Relaxed structures: Zn7SSe6

One point defect at a time was put into Zn7SSe6: Zn vacancy (site 2 of 4); Se vacancy (site 3 of 3); Zn interstitial. The perfect cell has 28 atoms. Its lattice was held, and the atoms relaxed.

Zn7SSe6 (Imm2), relaxed in r2SCAN (our DFT code):
{"group": "Imm2", "cell": {"a": 3.979, "b": 27.86, "c": 5.621}, "sites": [["S", "2a", 0, 0, 0.7497], ["Se", "4d", 0, 0.141, 0.7502], ["Se", "4d", 0, 0.2858, 0.7494], ["Se", "4d", 0, 0.4305, 0.7508], ["Zn", "2b", 0, 0.5, 0.0192], ["Zn", "4d", 0, 0.068, 0.996], ["Zn", "4d", 0, 0.2134, 0.9972], ["Zn", "4d", 0, 0.3579, 0.9969]]}

Zn7SSe6 (started in Imm2), relaxed in SOGGA (VASP):
{"group": "Cm", "cell": {"a": 6.828, "b": 27.626, "c": 3.945, "beta": 125.3}, "sites": [["S", "2a", 0.249, 0, 0.7493], ["Se", "4b", 0.2496, 0.2857, 0.7495], ["Se", "4b", 0.2503, 0.1409, 0.7502], ["Se", "4b", 0.2508, 0.4305, 0.7509], ["Zn", "2a", 0.0201, 0, 0.0204], ["Zn", "4b", 0.4958, 0.0678, 0.996], ["Zn", "4b", 0.4967, 0.3579, 0.9965], ["Zn", "4b", 0.4972, 0.2133, 0.997]]}

Zn7SSe6 (Imm2), relaxed in r2SCAN+D4 (our DFT code):
{"group": "Imm2", "cell": {"a": 3.964, "b": 27.755, "c": 5.6}, "sites": [["S", "2b", 0, 0.5, 0.7495], ["Se", "4d", 0, 0.0695, 0.7508], ["Se", "4d", 0, 0.2142, 0.7495], ["Se", "4d", 0, 0.359, 0.7502], ["Zn", "2a", 0, 0, 0.0194], ["Zn", "4d", 0, 0.1421, 0.9969], ["Zn", "4d", 0, 0.2866, 0.9972], ["Zn", "4d", 0, 0.4321, 0.996]]}

Zn7SSe6 (Imm2), relaxed in HSE06 (our DFT code):
{"group": "Imm2", "cell": {"a": 4.004, "b": 28.033, "c": 5.657}, "sites": [["S", "2b", 0, 0.5, 0.7498], ["Se", "4d", 0, 0.0696, 0.7508], ["Se", "4d", 0, 0.2142, 0.7494], ["Se", "4d", 0, 0.359, 0.7501], ["Zn", "2a", 0, 0, 0.0187], ["Zn", "4d", 0, 0.1421, 0.997], ["Zn", "4d", 0, 0.2866, 0.9973], ["Zn", "4d", 0, 0.432, 0.9961]]}

A neutral Zn vacancy (site 2 of 4) in Zn7SSe6 (Imm2), 28-atom cell, spin-polarized, relaxed in r2SCAN (our DFT code):
27
Lattice="-3.979 0 -5.6214 -3.979 0 5.6214 1.9895 13.9298 2.8107" pbc="T T T"
Zn -1.935 13.873 -2.689
Se -3.967 1.916 -1.414
Se -3.977 5.972 -1.403
Se -3.98 10.002 -1.413
Zn -3.978 3.931 -0.043
Zn -3.978 8.009 -0.007
Zn -3.981 12.034 0.019
Se -5.966 3.935 1.404
Se -1.989 3.922 1.407
Se -5.972 7.989 1.416
Se -1.985 7.983 1.417
Se -1.968 11.968 1.393
Zn -5.968 1.819 2.72
Zn -1.989 1.852 2.781
Zn -5.966 5.959 2.78
Zn -1.988 5.953 2.779
Zn -5.906 10.029 2.828
Zn -2.055 10.024 2.827
Zn -2.045 13.871 2.931
Se -3.99 1.921 4.209
Se -3.978 5.982 4.223
S -3.98 13.884 4.219
S -0.001 13.907 4.197
Se -3.981 10.126 4.318
Zn -3.977 3.938 5.583
Zn -3.979 8.067 5.554
Se -2.017 11.972 7.012

A neutral Zn vacancy (site 2 of 4) in Zn7SSe6 (Imm2), 28-atom cell, spin-polarized, relaxed in PBEsol (our DFT code):
27
Lattice="-3.9565 0 -5.5885 -3.9565 0 5.5885 1.9783 13.8499 2.7943" pbc="T T T"
Zn -1.925 13.784 -2.675
Se -3.943 1.893 -1.405
Se -3.954 5.938 -1.393
Se -3.958 9.95 -1.403
Zn -3.954 3.904 -0.046
Zn -3.955 7.965 -0.006
Zn -3.958 11.964 0.039
Se -5.932 3.902 1.396
Se -1.978 3.895 1.4
Se -5.941 7.949 1.41
Se -1.971 7.945 1.411
Se -1.92 11.896 1.366
Zn -5.934 1.792 2.695
Zn -1.978 1.834 2.763
Zn -5.932 5.924 2.76
Zn -1.976 5.92 2.761
Zn -5.865 9.979 2.814
Zn -2.051 9.973 2.814
Zn -2.034 13.779 2.914
Se -3.97 1.904 4.185
Se -3.955 5.961 4.2
S -3.959 13.765 4.205
S -0.002 13.818 4.172
Se -3.958 10.126 4.316
Zn -3.955 3.919 5.545
Zn -3.956 8.048 5.511
Se -2.043 11.901 6.951

A neutral Zn vacancy (site 2 of 4) in Zn7SSe6 (Imm2), 28-atom cell, spin-polarized, relaxed in SOGGA (VASP):
27
Lattice="-3.9454 0 -5.5727 -3.9454 0 5.5727 1.9727 13.8128 2.7863" pbc="T T T"
Zn -1.92 13.744 -2.666
Se -3.933 1.883 -1.4
Se -3.941 5.923 -1.387
Se -3.946 9.927 -1.399
Zn -3.943 3.892 -0.046
Zn -3.942 7.947 -0.004
Zn -3.948 11.934 0.043
Se -5.915 3.886 1.395
Se -1.971 3.882 1.398
Se -5.924 7.93 1.408
Se -1.962 7.926 1.409
Se -1.901 11.864 1.35
Zn -5.92 1.777 2.684
Zn -1.974 1.823 2.755
Zn -5.913 5.906 2.752
Zn -1.968 5.904 2.753
Zn -5.845 9.958 2.806
Zn -2.048 9.951 2.805
Zn -2.034 13.737 2.908
Se -3.962 1.896 4.173
Se -3.942 5.951 4.191
S -3.95 13.708 4.199
S -0.004 13.778 4.157
Se -3.946 10.121 4.312
Zn -3.943 3.91 5.527
Zn -3.943 8.037 5.494
Se -2.053 11.87 6.92

A neutral Zn vacancy (site 2 of 4) in Zn7SSe6 (Imm2), 28-atom cell, spin-polarized, relaxed in r2SCAN+D4 (our DFT code):
27
Lattice="-3.9639 0 -5.6 -3.9639 0 5.6 1.9819 13.8774 2.8" pbc="T T T"
Zn -1.928 13.815 -2.68
Se -3.951 1.904 -1.407
Se -3.962 5.948 -1.395
Se -3.965 9.966 -1.408
Zn -3.963 3.914 -0.041
Zn -3.963 7.979 -0.007
Zn -3.966 11.989 0.023
Se -5.943 3.914 1.402
Se -1.982 3.907 1.403
Se -5.95 7.96 1.412
Se -1.977 7.956 1.413
Se -1.942 11.923 1.374
Zn -5.945 1.801 2.709
Zn -1.981 1.843 2.771
Zn -5.944 5.935 2.77
Zn -1.981 5.932 2.77
Zn -5.882 9.997 2.816
Zn -2.049 9.992 2.815
Zn -2.036 13.812 2.92
Se -3.975 1.912 4.195
Se -3.963 5.966 4.21
S -3.964 13.811 4.208
S -0.001 13.853 4.18
Se -3.966 10.112 4.308
Zn -3.964 8.05 5.53
Zn -3.961 3.925 5.562
Se -2.028 11.928 6.971

A neutral Se vacancy (site 3 of 3) in Zn7SSe6 (Imm2), 28-atom cell, relaxed in r2SCAN (our DFT code):
27
Lattice="-3.979 0 -5.6214 -3.979 0 5.6214 1.9895 13.9298 2.8107" pbc="T T T"
Zn -1.973 13.796 -2.722
Se -3.959 1.991 -1.381
Se -3.905 6.121 -1.369
Se -3.899 9.85 -1.369
Zn -0.372 7.988 -0.231
Zn -3.972 4.052 -0.025
Zn -3.973 11.94 -0.035
Zn -3.96 0.017 0.115
Zn -4.248 7.989 0.27
S -5.956 0.04 1.424
Se -1.981 3.936 1.436
Se -5.957 4.18 1.438
Se -1.979 11.983 1.437
Se -2.047 7.962 1.473
Zn -5.869 9.358 2.528
Zn -5.88 6.567 2.554
Zn -1.968 1.869 2.795
Zn -5.953 2.027 2.77
Zn -1.91 5.937 2.871
Zn -1.909 9.979 2.872
Se -3.966 1.892 4.24
Se -3.994 5.969 4.179
Se -3.997 10 4.175
S 0.021 13.874 4.233
Zn -3.963 3.939 5.635
Zn -3.961 12.054 5.628
Se -1.979 11.748 7.057

A neutral Se vacancy (site 3 of 3) in Zn7SSe6 (Imm2), 28-atom cell, relaxed in PBEsol (our DFT code):
27
Lattice="-3.9565 0 -5.5885 -3.9565 0 5.5885 1.9783 13.8499 2.7943" pbc="T T T"
Zn -1.959 13.714 -2.709
Se -3.933 1.984 -1.374
Se -3.874 6.113 -1.35
Se -3.867 9.767 -1.35
Zn -0.377 7.943 -0.232
Zn -3.943 4.041 -0.036
Zn -3.944 11.861 -0.045
Zn -3.933 0.017 0.112
Zn -4.301 7.943 0.34
S -5.92 0.043 1.41
Se -1.968 3.913 1.427
Se -5.921 4.162 1.427
Se -1.966 11.912 1.428
Se -2.054 7.915 1.461
Zn -5.845 6.516 2.542
Zn -5.834 9.318 2.517
Zn -5.918 2.016 2.748
Zn -1.952 1.854 2.774
Zn -1.884 5.908 2.854
Zn -1.883 9.915 2.855
Se -3.968 5.93 4.145
Se -3.972 9.951 4.14
Se -3.941 1.878 4.21
S 0.025 13.79 4.204
Zn -3.941 3.915 5.597
Zn -3.939 11.989 5.59
Se -1.965 11.675 7.012

A neutral Se vacancy (site 3 of 3) in Zn7SSe6 (Imm2), 28-atom cell, relaxed in SOGGA (VASP):
27
Lattice="-3.9454 0 -5.5727 -3.9454 0 5.5727 1.9727 13.8128 2.7863" pbc="T T T"
Zn -1.954 13.672 -2.701
Se -3.919 1.981 -1.371
Se -3.853 6.109 -1.343
Se -3.852 9.728 -1.34
Zn -0.379 7.922 -0.231
Zn -3.927 4.037 -0.04
Zn -3.932 11.823 -0.048
Zn -3.921 0.019 0.112
Zn -4.322 7.918 0.366
S -5.904 0.048 1.403
Se -1.961 3.901 1.425
Se -5.902 4.158 1.421
Se -1.961 11.88 1.424
Se -2.057 7.892 1.456
Zn -5.825 6.501 2.529
Zn -5.825 9.298 2.514
Zn -5.9 2.017 2.735
Zn -1.943 1.844 2.764
Zn -1.87 5.893 2.848
Zn -1.873 9.886 2.846
Se -3.954 5.912 4.129
Se -3.961 9.928 4.125
Se -3.929 1.868 4.197
S 0.025 13.748 4.192
Zn -3.93 3.902 5.578
Zn -3.93 11.962 5.569
Se -1.962 11.638 6.991

A neutral Se vacancy (site 3 of 3) in Zn7SSe6 (Imm2), 28-atom cell, relaxed in r2SCAN+D4 (our DFT code):
27
Lattice="-3.9639 0 -5.6 -3.9639 0 5.6 1.9819 13.8774 2.8" pbc="T T T"
Zn -1.963 13.74 -2.714
Se -3.941 1.986 -1.377
Se -3.885 6.112 -1.359
Se -3.879 9.797 -1.358
Zn -0.368 7.957 -0.222
Zn -3.951 4.044 -0.033
Zn -3.953 11.887 -0.041
Zn -3.942 0.019 0.113
Zn -4.284 7.957 0.313
S -5.932 0.043 1.416
Se -1.972 3.92 1.431
Se -5.932 4.168 1.429
Se -1.97 11.937 1.432
Se -2.048 7.931 1.466
Zn -5.858 6.536 2.538
Zn -5.849 9.332 2.517
Zn -1.958 1.859 2.782
Zn -5.929 2.023 2.756
Zn -1.895 5.916 2.861
Zn -1.894 9.939 2.862
Se -3.95 1.882 4.221
Se -3.977 5.946 4.16
Se -3.981 9.963 4.157
S 0.023 13.819 4.214
Zn -3.949 3.923 5.609
Zn -3.947 12.01 5.602
Se -1.97 11.701 7.027

A neutral Se vacancy (site 3 of 3) in Zn7SSe6 (Imm2), 28-atom cell, relaxed in HSE06 (our DFT code):
27
Lattice="-4.0044 0 -5.657 -4.0044 0 5.657 2.0022 14.0166 2.8285" pbc="T T T"
Zn -1.986 13.888 -2.738
Se -3.987 1.999 -1.39
Se -3.938 6.138 -1.388
Se -3.933 9.929 -1.387
Zn -0.345 8.037 -0.219
Zn -4.002 4.066 -0.019
Zn -4.001 12.024 -0.029
Zn -3.989 0.015 0.115
Zn -4.205 8.036 0.203
S -5.996 0.038 1.436
Se -1.995 3.96 1.444
Se -5.996 4.194 1.45
Se -1.993 12.057 1.446
Se -2.052 8.011 1.48
Zn -5.93 6.589 2.586
Zn -5.924 9.438 2.567
Zn -1.985 1.884 2.816
Zn -5.993 2.035 2.792
Zn -1.937 5.971 2.886
Zn -1.937 10.044 2.886
Se -4.021 6.007 4.212
Se -4.024 10.061 4.209
Se -3.993 1.908 4.269
S 0.018 13.966 4.259
Zn -3.987 3.966 5.674
Zn -3.984 12.128 5.668
Se -1.99 11.833 7.104

A neutral Zn interstitial in Zn7SSe6 (Imm2), 28-atom cell, relaxed in r2SCAN (our DFT code):
29
Lattice="-3.979 0 -5.6214 -3.979 0 5.6214 1.9895 13.9298 2.8107" pbc="T T T"
Zn -1.99 1.818 -2.802
Zn -1.989 6.02 -2.775
Zn -1.983 13.832 -2.699
Se -3.954 1.819 -1.389
Se -3.956 6.095 -1.387
Se -3.977 10.03 -1.418
Zn -4.039 3.976 -0.004
Zn -3.986 8.072 0
Zn -3.982 12.006 0.001
Se -1.974 3.922 1.285
Se -5.972 7.981 1.394
Se -1.992 8.037 1.39
Se -1.99 11.96 1.397
Se -5.962 3.932 1.598
Zn -1.994 1.735 2.741
Zn -1.993 6.08 2.765
Zn -5.967 9.95 2.799
Zn -1.994 9.992 2.822
Zn -2.003 13.847 2.926
Zn -1.98 3.906 4.031
Se -4.007 1.803 4.231
Se -4.004 6.114 4.234
Se -3.985 10.056 4.209
S -0.002 13.842 4.186
S -3.983 13.903 4.201
Zn -3.896 3.977 5.592
Zn -3.978 8.092 5.619
Zn -3.979 12.053 5.609
Se -1.993 11.94 7.02

A neutral Zn interstitial in Zn7SSe6 (Imm2), 28-atom cell, relaxed in PBEsol (our DFT code):
29
Lattice="-3.9565 0 -5.5885 -3.9565 0 5.5885 1.9783 13.8499 2.7943" pbc="T T T"
Zn -1.976 5.971 -2.774
Zn -1.975 13.756 -2.676
Se -3.926 1.814 -1.378
Se -3.931 6.051 -1.383
Se -3.952 9.977 -1.41
Zn -3.987 3.948 -0.015
Zn -3.961 8.025 -0.005
Zn -3.959 11.945 0.003
Se -1.971 3.9 1.299
Se -5.937 7.93 1.382
Se -1.98 7.989 1.379
Se -1.977 11.895 1.391
Se -5.931 3.903 1.554
Zn -1.98 1.737 2.737
Zn -1.98 6.038 2.744
Zn -5.934 1.809 2.793
Zn -5.933 9.891 2.778
Zn -1.982 9.935 2.805
Zn -1.986 13.769 2.916
Zn -1.975 3.892 4.045
Se -3.987 1.803 4.211
Se -3.981 6.063 4.207
Se -3.963 9.997 4.184
S -3.959 13.825 4.173
S -0.001 13.772 4.168
Zn -3.916 3.948 5.563
Zn -3.956 8.04 5.581
Zn -3.956 11.988 5.575
Se -1.982 11.877 6.98

A neutral Zn interstitial in Zn7SSe6 (Imm2), 28-atom cell, relaxed in SOGGA (VASP):
29
Lattice="-3.9454 0 -5.5727 -3.9454 0 5.5727 1.9727 13.8128 2.7863" pbc="T T T"
Zn -1.972 1.804 -2.783
Zn -1.973 5.953 -2.759
Zn -1.968 13.717 -2.668
Se -3.918 1.814 -1.372
Se -3.927 6.031 -1.376
Se -3.941 9.952 -1.407
Zn -3.978 3.939 -0.007
Zn -3.953 8.006 -0.006
Zn -3.95 11.915 0.002
Se -1.961 3.886 1.298
Se -5.921 7.905 1.381
Se -1.975 7.969 1.372
Se -1.972 11.865 1.384
Se -5.916 3.891 1.552
Zn -1.973 1.728 2.725
Zn -1.976 6.019 2.728
Zn -5.914 9.861 2.772
Zn -1.977 9.909 2.796
Zn -1.982 13.733 2.908
Zn -1.966 3.879 4.029
S -0.002 13.733 4.15
Se -3.972 1.799 4.199
Se -3.966 6.046 4.196
Se -3.95 9.976 4.173
S -3.948 13.792 4.16
Zn -3.9 3.938 5.544
Zn -3.943 8.022 5.564
Zn -3.945 11.963 5.56
Se -1.977 11.843 6.961

A neutral Zn interstitial in Zn7SSe6 (Imm2), 28-atom cell, relaxed in r2SCAN+D4 (our DFT code):
29
Lattice="-3.9639 0 -5.6 -3.9639 0 5.6 1.9819 13.8774 2.8" pbc="T T T"
Zn -1.983 1.81 -2.789
Zn -1.982 5.997 -2.765
Zn -1.976 13.778 -2.688
Se -3.941 1.814 -1.382
Se -3.941 6.068 -1.379
Se -3.963 9.992 -1.413
Zn -4.019 3.959 0.002
Zn -3.973 8.041 0
Zn -3.969 11.961 0.001
Se -1.959 3.907 1.281
Se -5.951 7.95 1.388
Se -1.985 8.009 1.384
Se -1.984 11.917 1.392
Se -5.936 3.916 1.595
Zn -1.988 1.727 2.728
Zn -1.987 6.058 2.753
Zn -5.946 9.911 2.788
Zn -1.988 9.956 2.812
Zn -1.998 13.795 2.918
Zn -1.965 3.891 4.013
Se -3.992 1.793 4.215
Se -3.99 6.093 4.218
Se -3.972 10.022 4.193
S -0.004 13.788 4.167
S -3.97 13.853 4.184
Zn -3.874 3.961 5.566
Zn -3.965 8.064 5.596
Zn -3.966 12.011 5.588
Se -1.987 11.895 6.992

A neutral Zn interstitial in Zn7SSe6 (Imm2), 28-atom cell, relaxed in HSE06 (our DFT code):
29
Lattice="-4.0044 0 -5.657 -4.0044 0 5.657 2.0022 14.0166 2.8285" pbc="T T T"
Zn -2.003 1.829 -2.818
Zn -2.001 6.057 -2.795
Zn -1.996 13.919 -2.726
Se -3.98 1.84 -1.396
Se -3.981 6.122 -1.397
Se -4.003 10.089 -1.431
Zn -4.04 4 0.021
Zn -4.016 8.116 -0.007
Zn -4.009 12.073 -0.002
Se -1.98 3.949 1.322
Se -6.013 8.031 1.398
Se -2.006 8.098 1.389
Se -2.004 12.037 1.402
Se -5.997 3.956 1.604
Zn -2.007 1.725 2.765
Zn -2.005 6.145 2.783
Zn -6.007 10.011 2.811
Zn -2.008 10.06 2.837
Zn -2.019 13.938 2.936
Zn -1.989 3.935 4.078
Se -4.012 10.119 4.23
S -0.003 13.921 4.208
S -4.01 13.989 4.224
Se -4.032 1.818 4.257
Se -4.029 6.148 4.257
Zn -3.936 4.002 5.645
Zn -4.004 8.139 5.644
Zn -4.006 12.126 5.64
Se -2.007 12.013 7.06
